Relaxed structures: Na2AgSb

In Na2AgSb, every Sb atom was replaced by P, As or Bi. Each began in the structure of Na2AgSb, and the atoms and the lattice relaxed within its symmetry.

Na2AgSb (Cmcm), relaxed in r2SCAN:
{"group": "Cmcm", "cell": {"a": 9.23, "b": 7.911, "c": 5.752}, "sites": [["Ag", "4a", 0, 0, 0], ["Na", "8g", 0.1773, 0.3513, 0.25], ["Sb", "4c", 0, 0.2899, 0.75]]}

Na2AgSb (Cmcm), relaxed in PBEsol:
{"group": "Cmcm", "cell": {"a": 9.223, "b": 7.761, "c": 5.731}, "sites": [["Ag", "4a", 0, 0, 0], ["Na", "8g", 0.1783, 0.3481, 0.25], ["Sb", "4c", 0, 0.2925, 0.75]]}

Na2AgAs (Cmcm), relaxed in r2SCAN:
{"group": "Cmcm", "cell": {"a": 8.773, "b": 7.389, "c": 5.609}, "sites": [["Ag", "4a", 0, 0, 0], ["As", "4c", 0, 0.2865, 0.75], ["Na", "8g", 0.1766, 0.3551, 0.25]]}

Na2AgAs (Cmcm), relaxed in PBEsol:
{"group": "Cmcm", "cell": {"a": 8.792, "b": 7.287, "c": 5.601}, "sites": [["Ag", "4a", 0, 0, 0], ["As", "4c", 0, 0.2873, 0.75], ["Na", "8g", 0.1776, 0.3535, 0.25]]}

Na2AgAs (Cmcm), held on the lattice of Na2AgSb, relaxed in r2SCAN:
{"group": "Cmcm", "cell": {"a": 9.23, "b": 7.911, "c": 5.751}, "sites": [["Ag", "4a", 0, 0, 0], ["As", "4c", 0, 0.2705, 0.75], ["Na", "8g", 0.1771, 0.3519, 0.25]]}

Na2AgAs (Cmcm), held on the lattice of Na2AgSb, relaxed in PBEsol:
{"group": "Cmcm", "cell": {"a": 9.223, "b": 7.762, "c": 5.731}, "sites": [["Ag", "4a", 0, 0, 0], ["As", "4c", 0, 0.2718, 0.75], ["Na", "8g", 0.1776, 0.3517, 0.25]]}
